Monoclinic Mn3Al2VO8 from first principles

The starting structure is that of V2AlO4 (R-3m), with the V on one of its sites replaced by Mn.

Method
VASP relaxed the atoms and the lattice in PBE+U, with PBE PAW potentials (O, Al, V_pv, Mn_pv), a 520 eV cutoff, Gaussian smearing of 0.05 eV, U = 3.25 eV on V d, U = 3.9 eV on Mn d and 5×5×5 k-points along the computed cell's own vectors. r2SCAN was run once at that geometry, with no U, from the same starting spins. The spins are collinear and spin–orbit coupling is left out, so no moment has an orbital part. An atom's moment is the part within a sphere round it, so the atoms' moments needn't add up to the cell's. In a test, such moments on V to Ni lay typically 0.2 to 0.4 μB from measured ordered moments. In a test, a search of spin orders like the one below ended with antiparallel spins for three in four known antiferromagnets, and with parallel ones for seven in eight ferromagnets.

Computing times, on virtual CPUs of a shared Intel Xeon server
Method | k-points | Work | Runs | Total CPU time
PBE+U (VASP) | 5×5×5 | 1 cell of 14 atoms, relaxed | 14 | 3.3 h
r2SCAN (VASP) | 5×5×5 | 1 cell of 14 atoms, fixed geometry | 1 | 34 min
A total includes any relaxation, mostly from another method's geometry, and further runs for band edges, spin states, other properties or references, whose cells and meshes can differ.

The relaxed crystal lies within 0.1 Å of the higher symmetry R-3m. In a test of crystals so near a higher symmetry, about one in twenty had stopped over 1 meV per atom short of its minimum. The PBE+U formation energy is against the pure elements, each relaxed by the same method but with no U on V or Mn. It includes the fitted corrections of Wang et al. (2021) that the Materials Project uses: −0.687 eV for each O, −1.700 eV for each V and −1.668 eV for each Mn. In a test on known compounds, such values lay typically 0.05 eV per atom from measured enthalpies, and over 0.18 in one case of ten. It doesn't show whether the crystal is stable against other compounds.

Structure
The crystal is monoclinic (C2/m). Its 14-atom cell in extended XYZ format, in Å:
14
Lattice="2.9385 1.7215 5.061 -2.9714 1.7155 5.0824 -0.0216 -3.4055 5.061" pbc="T T T"
O -1.532 -0.855 9.044
O -0.029 -1.722 6.16
O -1.513 0.873 6.193
O -0.026 0.015 3.775
O -0.026 1.754 9.044
O 1.477 0.886 6.16
O 1.458 -0.842 9.011
O -0.029 0.016 11.429
Al -0.027 0.016 9.649
Al -0.027 0.016 5.555
V 0 0 0
Mn -1.486 0.858 2.541
Mn 1.469 0.861 2.531
Mn -0.011 -1.703 2.531

Spin moments in μB, in the same order of atoms:
PBE+U: 0.02 0.02 0.06 0.04 0.02 0.02 0.06 0.04 0.00 0.00 −1.12 −4.53 4.58 4.58
r2SCAN: 0.02 0.02 0.08 0.05 0.02 0.02 0.08 0.05 0.00 0.00 −1.39 −4.33 4.42 4.42

Results
Property | Method and value
Net spin moment of the 14-atom cell | PBE+U gives 4.00 μB, r2SCAN gives 3.59 μB
Formation energy | PBE+U gives −2.554 eV/atom
Volume | PBE+U gives 10.96 Å³ per atom

In PBE+U the state given has antiparallel spins that don't cancel, and a gap at the computed k-points. Its spins started with sizes of 3 μB on V and 5 μB on Mn. The crystal was first relaxed from a start with parallel spins, and two other patterns of signs were then tried at that geometry. The lower lay 31 meV per atom of Mn or V below the first state, so it was relaxed in its turn and is the one given. The first had parallel spins, with a net moment of 16.00 μB for this cell. An order that wasn't tried may lie lower. The relaxation kept the symmetry of the atoms and their starting spins. Any distortions of under 0.02 Å were then averaged out. The crystal started in the space group R-3m and ended in C2/m. That change may belong to this one state at 0 K, and need not be seen in a sample.